Computed properties of Cd2SnSiO6 (Fm-3m)

This crystal was modelled from Ca2TiSiO6 (Fm-3m) by replacing Ca by Cd, then replacing Ti by Sn.

The geometry is from PBEsol (our DFT code, 420 eV cutoff) under symmetry constraints. Single-point runs followed with r2SCAN (our DFT code) and LDA (VASP). Values from the machine-learned potential MACE-MPA-0 follow a separate relaxation.

Computing times, on virtual CPUs of a shared Intel Xeon (Granite Rapids) server
Method | k-points | One run
PBEsol (our DFT code) | 8×8×8 | 23 s on 1 CPU
LDA (VASP) | 8×8×8 | not given
r2SCAN (our DFT code) | 8×8×8 | 20 s on 1 CPU
HSE06 (our DFT code) | 4×4×4 | 2.1 min on 1 CPU
MACE-MPA-0 | n/a | under 1 s on 1 CPU
One run is the wall time to compute the 10-atom cell from scratch, at fixed geometry with those k-points, plus any analysis of its bands, orbitals and charges, which differs between methods.

A machine-learned potential finds that this structure, once disturbed, distorts and gains at least 185 meV per atom. The density of states is a broadened average over interpolated bands, and can be 20% or more from the value at the Fermi level itself.

The crystal is cubic (Fm-3m). Its primitive cell in POSCAR format:
Cd2SnSiO6
1.0
-2.6748 -2.6748 3.7828
-2.6748 2.6748 3.7828
-5.3497 0 0
O Si Cd Sn
6 1 2 1
Direct
0.7653 0.2347 0.7653
0.2347 0.2347 0.7653
0.7653 0.7653 0.2347
0.7653 0.2347 0.2347
0.2347 0.7653 0.2347
0.2347 0.7653 0.7653
0 0 0
0.75 0.75 0.75
0.25 0.25 0.25
0.5 0.5 0.5

Property | Method and value
Band gap (eV) | PBEsol gives 0.03, r2SCAN gives 0.75, LDA gives 0.00
Formation energy (eV/atom) | PBEsol gives −1.526
Volume per atom (Å³) | PBEsol gives 10.83, MACE-MPA-0 gives 11.07
Bulk modulus (GPa) | MACE-MPA-0 gives 188
Density of states at E_F (states/eV per atom) | LDA gives 0.02

At 0 K, MACE-MPA-0 finds it unstable, with imaginary vibration at the zone centre (down to 275i cm⁻¹).